Computed properties of Ru2IrAgAl4 (P4mm)

This crystal was derived from Ru2IrPtAl4 (P4mm; itself made from RuAl by substitution) by replacing Pt by Ag.

How was it computed?
Structure relaxed by PBEsol in a DFT program. Relaxed separately: the machine-learned potential PET-OMat-S and r2SCAN.

Computing times, on virtual CPUs of a shared Intel Xeon (Granite Rapids) server
Method | k-points | One run
PBEsol | 12×12×3 | 68 s on 1 CPU
r2SCAN | 12×12×3 | 51 s on 1 CPU
PET-OMat-S | n/a | under 1 s on 1 CPU
One run is the wall time to compute the 8-atom cell from scratch, at fixed geometry with those k-points, plus any analysis of its bands, orbitals and charges, which differs between methods.

The resistivity is only the part that phonons cause in a perfect, ordered crystal, by the Boltzmann equation with harmonic phonons and no thermal expansion. In tests, half of 39 compounds measured 1.2 to 2 times PBEsol's, in part from their defects. A third measured more, carbides often several times as much, and a few somewhat less. Spin-orbit coupling is left out, and can matter with Ir: in tests with Ta, W, Re, Ir and Pt, leaving it out put the resistivity 4 to 36% low. The mean over directions is the inverse of the mean conductivity, and is near a polycrystal's value.

Where are the atoms?
The crystal is tetragonal (P4mm). Its primitive cell in POSCAR format:
Ru2IrAgAl4
1.0
2.986 0 0
0 2.986 0
0 0 12.4536
Al Ru Ir Ag
4 2 1 1
Direct
0 0 0.0249
0 0 0.2539
0 0 0.4871
0 0 0.7326
0.5 0.5 0.1327
0.5 0.5 0.3732
0.5 0.5 0.6156
0.5 0.5 0.8799

What does the calculation predict?
Method | Formation energy (eV/atom) | Volume per atom (Å³) | Resistivity from phonons at 300 K (mean over directions), in μΩ cm | Bulk modulus (GPa)
PBEsol | −0.611 | 13.88 | 10.84 | 178
PET-OMat-S | −0.608 | 14.31 | n/a | 153
r2SCAN | −0.673 | 14.01 | n/a | 175

It has no band gap in PBEsol, and the states at the Fermi level are mainly Ru d.

What is known of its stability?
At 0 K, PBEsol finds no imaginary vibration in a supercell of 144 atoms.